Relaxed structures: MgCd3S3Te

In MgCd3S3Te, one Te atom in 4 (next to 3 Cd and 1 Mg) was replaced by As, Sb or Bi. All runs used one cell of 32 atoms, in which the atoms and the lattice relaxed.

MgCd3S3Te (Cm), relaxed in r2SCAN:
{"group": "Cm", "cell": {"a": 27.805, "b": 4.25, "c": 7.332, "beta": 94.74}, "sites": [["Cd", "2a", 0.003, 0.5, 0.4931], ["Cd", "2a", 0.113, 0.5, 0.8908], ["Cd", "2a", 0.1247, 0, 0.3542], ["Cd", "2a", 0.248, 0.5, 0.2256], ["Cd", "2a", 0.3856, 0.5, 0.6252], ["Cd", "2a", 0.4948, 0.5, 0.006], ["Mg", "2a", 0.2548, 0, 0.7834], ["Mg", "2a", 0.3763, 0, 0.1278], ["S", "2a", 0.0222, 0.5, 0.8446], ["S", "2a", 0.0321, 0, 0.3375], ["S", "2a", 0.1556, 0.5, 0.2112], ["S", "2a", 0.286, 0, 0.0991], ["S", "2a", 0.4029, 0.5, 0.9806], ["S", "2a", 0.4108, 0, 0.4554], ["Te", "2a", 0.1555, 0, 0.7239], ["Te", "2a", 0.2848, 0.5, 0.5918]]}

MgCd3S3Te (Cm), relaxed in PBEsol:
{"group": "Cm", "cell": {"a": 27.591, "b": 4.214, "c": 7.275, "beta": 94.67}, "sites": [["Cd", "2a", 0.0033, 0.5, 0.4939], ["Cd", "2a", 0.113, 0.5, 0.889], ["Cd", "2a", 0.1244, 0, 0.3518], ["Cd", "2a", 0.2475, 0.5, 0.2259], ["Cd", "2a", 0.3856, 0.5, 0.6255], ["Cd", "2a", 0.4951, 0.5, 0.0059], ["Mg", "2a", 0.2547, 0, 0.7852], ["Mg", "2a", 0.3766, 0, 0.129], ["S", "2a", 0.0224, 0.5, 0.8449], ["S", "2a", 0.032, 0, 0.3374], ["S", "2a", 0.1553, 0.5, 0.2093], ["S", "2a", 0.2858, 0, 0.1029], ["S", "2a", 0.4032, 0.5, 0.9791], ["S", "2a", 0.4112, 0, 0.4582], ["Te", "2a", 0.1552, 0, 0.7211], ["Te", "2a", 0.2849, 0.5, 0.5908]]}

MgCd3S3Te (Cm), relaxed in HISS:
{"group": "Cm", "cell": {"a": 27.714, "b": 4.228, "c": 7.308, "beta": 94.77}, "sites": [["Cd", "2a", 0.0049, 0, 0.9944], ["Cd", "2a", 0.1148, 0, 0.3747], ["Cd", "2a", 0.2522, 0, 0.7735], ["Cd", "2a", 0.3757, 0.5, 0.6466], ["Cd", "2a", 0.3865, 0, 0.1099], ["Cd", "2a", 0.4972, 0, 0.5064], ["Mg", "2a", 0.1237, 0.5, 0.8718], ["Mg", "2a", 0.2453, 0.5, 0.2162], ["S", "2a", 0.0892, 0.5, 0.5432], ["S", "2a", 0.0967, 0, 0.0202], ["S", "2a", 0.2144, 0.5, 0.9002], ["S", "2a", 0.3447, 0, 0.7893], ["S", "2a", 0.4681, 0.5, 0.6624], ["S", "2a", 0.4772, 0, 0.1553], ["Te", "2a", 0.2153, 0, 0.4082], ["Te", "2a", 0.3446, 0.5, 0.2777]]}

As substituting for Te (next to 3 Cd and 1 Mg) in MgCd3S3Te (Cm), 1 in 4, relaxed in r2SCAN:
32
Lattice="-0.6751 -4.1551 7.3218 0.6751 -4.1549 -7.3218 13.9576 2.0775 -0.0493" pbc="T T T"
Cd 14.529 -2.078 -7.314
S 1.376 -4.155 -4.849
Cd 3.943 -4.156 -4.584
S 11.837 -4.156 -4.034
Te 8.215 -2.095 -3.018
Cd 11.001 -2.078 -2.773
As 4.595 -4.156 -2.071
Mg 7.112 -4.157 -1.592
Mg 7.229 0.001 -1.597
S 0.76 -6.222 -1.151
S 0.761 -2.088 -1.153
Cd 3.262 -6.031 -0.876
Cd 3.264 -2.279 -0.876
S 11.3 -6.234 -0.185
S 11.262 -2.076 -0.19
Cd 13.797 -2.077 0.003
S 7.917 -4.157 0.679
S 7.918 0.002 0.697
Mg 10.408 -4.16 0.892
Mg 10.412 0.005 0.9
S 4.187 -6.248 1.504
S 4.192 -2.062 1.504
Cd 6.736 -6.222 1.634
Cd 6.743 -2.088 1.636
S 0.684 -4.155 2.464
Cd 3.252 -4.154 2.58
S 11.156 -4.154 3.285
Cd -0.262 -6.239 3.615
Cd -0.257 -2.071 3.616
Te 7.548 -2.061 4.306
Cd 10.335 -2.077 4.56
Te 3.814 -4.154 5.31

As substituting for Te (next to 3 Cd and 1 Mg) in MgCd3S3Te (Cm), 1 in 4, relaxed in PBEsol:
32
Lattice="-0.6679 -4.1146 7.269 0.6679 -4.1146 -7.269 13.8647 2.0574 -0.0439" pbc="T T T"
Cd 14.434 -2.058 -7.26
S 1.363 -4.114 -4.818
Cd 3.905 -4.115 -4.574
S 11.768 -4.116 -3.984
Te 8.167 -2.078 -2.999
Cd 10.928 -2.057 -2.748
As 4.559 -4.116 -2.083
Mg 7.055 -4.116 -1.555
Mg 7.168 0.001 -1.569
S 0.758 -6.162 -1.144
S 0.761 -2.068 -1.145
Cd 3.237 -5.965 -0.878
Cd 3.241 -2.263 -0.878
S 11.236 -6.173 -0.193
S 11.199 -2.056 -0.197
Cd 13.712 -2.056 0.007
S 7.86 -4.117 0.709
S 7.857 0.002 0.722
Mg 10.348 -4.12 0.898
Mg 10.348 0.006 0.905
S 4.155 -6.187 1.481
S 4.16 -2.042 1.481
Cd 6.675 -6.162 1.63
Cd 6.682 -2.067 1.632
S 0.683 -4.115 2.444
Cd 3.229 -4.114 2.555
S 11.096 -4.113 3.283
Cd -0.25 -6.178 3.593
Cd -0.247 -2.051 3.594
Te 7.507 -2.037 4.273
Cd 10.267 -2.057 4.531
Te 3.776 -4.113 5.263

Sb substituting for Te (next to 3 Cd and 1 Mg) in MgCd3S3Te (Cm), 1 in 4, spin-polarized, relaxed in r2SCAN:
32
Lattice="-0.6748 -4.15 7.3364 0.6658 -4.1953 -7.3629 14.0352 2.1015 -0.027" pbc="T T T"
Cd 14.529 -2.097 -7.339
S 1.346 -4.186 -4.908
Cd 3.916 -4.204 -4.717
S 11.885 -4.171 -4.055
Te 8.279 -2.068 -3.038
Cd 11.063 -2.079 -2.781
Sb 4.682 -4.184 -2.083
Mg 7.389 -4.172 -1.574
Mg 7.266 0.007 -1.608
S 0.689 -6.254 -1.184
S 0.723 -2.081 -1.16
Cd 3.171 -6.143 -0.842
Cd 3.216 -2.224 -0.831
S 11.314 -6.246 -0.198
S 11.316 -2.068 -0.182
Cd 13.853 -2.061 0.014
S 8.002 -4.163 0.743
S 7.949 0.013 0.697
Mg 10.488 -4.16 0.924
Mg 10.45 0.016 0.916
S 4.206 -6.249 1.493
S 4.226 -2.078 1.506
Cd 6.773 -6.248 1.628
Cd 6.784 -2.08 1.644
S 0.686 -4.158 2.453
Cd 3.257 -4.158 2.588
S 11.253 -4.15 3.307
Cd -0.244 -6.253 3.607
Cd -0.274 -2.071 3.604
Te 7.62 -2.07 4.312
Cd 10.399 -2.072 4.569
Te 3.831 -4.142 5.32

Sb substituting for Te (next to 3 Cd and 1 Mg) in MgCd3S3Te (Cm), 1 in 4, spin-polarized, relaxed in PBEsol:
32
Lattice="-0.6587 -4.1357 7.2819 0.6575 -4.1413 -7.2852 13.9271 2.0713 -0.0188" pbc="T T T"
Cd 14.419 -2.072 -7.254
S 1.334 -4.144 -4.848
Cd 3.876 -4.143 -4.682
S 11.806 -4.138 -3.977
Te 8.223 -2.057 -3.006
Cd 10.979 -2.061 -2.741
Sb 4.663 -4.144 -2.07
Mg 7.196 0.001 -1.577
Mg 7.348 -4.139 -1.518
S 0.697 -6.207 -1.15
S 0.716 -2.069 -1.141
Cd 3.163 -6.07 -0.839
Cd 3.183 -2.208 -0.834
S 11.243 -6.208 -0.18
S 11.24 -2.065 -0.176
Cd 13.755 -2.064 0.034
S 7.88 0.003 0.723
S 7.938 -4.138 0.797
Mg 10.422 -4.138 0.947
Mg 10.377 0.004 0.924
S 4.176 -6.205 1.485
S 4.186 -2.069 1.49
Cd 6.709 -6.208 1.638
Cd 6.717 -2.067 1.64
S 0.689 -4.133 2.445
Cd 3.237 -4.135 2.572
S 11.187 -4.135 3.32
Cd -0.225 -6.209 3.596
Cd -0.26 -2.065 3.587
Te 7.568 -2.078 4.278
Cd 10.322 -2.074 4.542
Te 3.796 -4.132 5.28

Bi substituting for Te (next to 3 Cd and 1 Mg) in MgCd3S3Te (Cm), 1 in 4, spin-polarized, relaxed in r2SCAN:
32
Lattice="-0.6736 -4.1494 7.3457 0.6639 -4.1969 -7.3734 14.0636 2.1029 -0.0213" pbc="T T T"
Cd 14.537 -2.097 -7.346
S 1.33 -4.188 -4.922
Cd 3.897 -4.209 -4.777
S 11.901 -4.17 -4.057
Te 8.303 -2.056 -3.043
Cd 11.088 -2.076 -2.779
Bi 4.76 -4.192 -2.108
Mg 7.516 -4.172 -1.55
Mg 7.261 0.008 -1.608
S 0.665 -6.254 -1.189
S 0.711 -2.079 -1.16
Cd 3.145 -6.139 -0.836
Cd 3.204 -2.229 -0.832
S 11.323 -6.245 -0.194
S 11.333 -2.067 -0.175
Cd 13.873 -2.058 0.023
S 7.958 0.014 0.696
S 8.034 -4.163 0.78
Mg 10.521 -4.159 0.946
Mg 10.462 0.017 0.923
S 4.211 -6.241 1.49
S 4.236 -2.089 1.501
Cd 6.776 -6.254 1.631
Cd 6.789 -2.074 1.648
S 0.688 -4.156 2.454
Cd 3.263 -4.157 2.604
S 11.29 -4.149 3.323
Cd -0.235 -6.25 3.615
Cd -0.282 -2.073 3.607
Te 7.647 -2.081 4.316
Cd 10.425 -2.074 4.578
Te 3.826 -4.136 5.337

Bi substituting for Te (next to 3 Cd and 1 Mg) in MgCd3S3Te (Cm), 1 in 4, spin-polarized, relaxed in PBEsol:
32
Lattice="-0.6605 -4.1266 7.3013 0.6576 -4.1406 -7.3094 13.9529 2.0716 -0.0173" pbc="T T T"
Cd 14.43 -2.071 -7.282
S 1.317 -4.142 -4.876
Cd 3.855 -4.145 -4.758
S 11.817 -4.133 -3.992
Te 8.24 -2.04 -3.02
Cd 10.998 -2.056 -2.745
Bi 4.764 -4.146 -2.121
Mg 7.18 0.002 -1.58
Mg 7.497 -4.133 -1.487
S 0.676 -6.196 -1.165
S 0.707 -2.067 -1.145
Cd 3.138 -6.043 -0.841
Cd 3.173 -2.23 -0.836
S 11.25 -6.196 -0.184
S 11.252 -2.061 -0.174
Cd 13.769 -2.057 0.036
S 7.886 0.006 0.718
S 7.971 -4.132 0.844
Mg 10.386 0.007 0.93
Mg 10.455 -4.131 0.973
S 4.177 -6.183 1.474
S 4.193 -2.077 1.481
Cd 6.706 -6.207 1.64
Cd 6.718 -2.055 1.646
S 0.686 -4.124 2.445
Cd 3.239 -4.126 2.589
S 11.221 -4.126 3.34
Cd -0.216 -6.197 3.609
Cd -0.271 -2.063 3.594
Te 7.585 -2.084 4.287
Cd 10.34 -2.071 4.557
Te 3.778 -4.12 5.301
